Relaxed structures: Na4Cl3Br

One point defect at a time was put into strained Na4Cl3Br: Cl vacancy (site 1 of 2); Br vacancy. The perfect cell has 32 atoms. Its lattice was held, and the atoms relaxed.

A neutral Cl vacancy (site 1 of 2) in Na4Cl3Br (Immm), under -0.75% of biaxial strain in the (100) plane, 32-atom cell, spin-polarized, relaxed in PBE (VASP):
{"group": "Fmmm", "cell": {"a": 11.476, "b": 11.607, "c": 22.896}, "sites": [["Br", "8e", 0.25, 0.25, 0], ["Br", "8i", 0, 0, 0.2509], ["Cl", "4a", 0, 0, 0], ["Cl", "8f", 0.25, 0.25, 0.25], ["Cl", "16m", 0, 0.2497, 0.1248], ["Cl", "16n", 0.25, 0, 0.3753], ["Na", "8c", 0, 0.25, 0.25], ["Na", "8d", 0.25, 0, 0.25], ["Na", "8g", 0.2491, 0, 0], ["Na", "8h", 0, 0.2467, 0], ["Na", "8i", 0, 0, 0.1218], ["Na", "8i", 0, 0, 0.3815], ["Na", "16j", 0.25, 0.25, 0.1288]]}

A neutral Br vacancy in Na4Cl3Br (Immm), under -0.75% of biaxial strain in the (100) plane, 32-atom cell, spin-polarized, relaxed in PBE (VASP):
{"group": "Fmmm", "cell": {"a": 11.476, "b": 11.607, "c": 22.896}, "sites": [["Br", "4b", 0, 0, 0.5], ["Br", "8f", 0.25, 0.25, 0.25], ["Cl", "8e", 0.25, 0.25, 0], ["Cl", "8i", 0, 0, 0.2502], ["Cl", "16m", 0, 0.2486, 0.1245], ["Cl", "16n", 0.2485, 0, 0.1245], ["Na", "8c", 0, 0.25, 0.25], ["Na", "8d", 0.25, 0, 0.25], ["Na", "8g", 0.243, 0, 0], ["Na", "8h", 0, 0.2451, 0], ["Na", "8i", 0, 0, 0.1269], ["Na", "8i", 0, 0, 0.3722], ["Na", "16j", 0.25, 0.25, 0.1211]]}
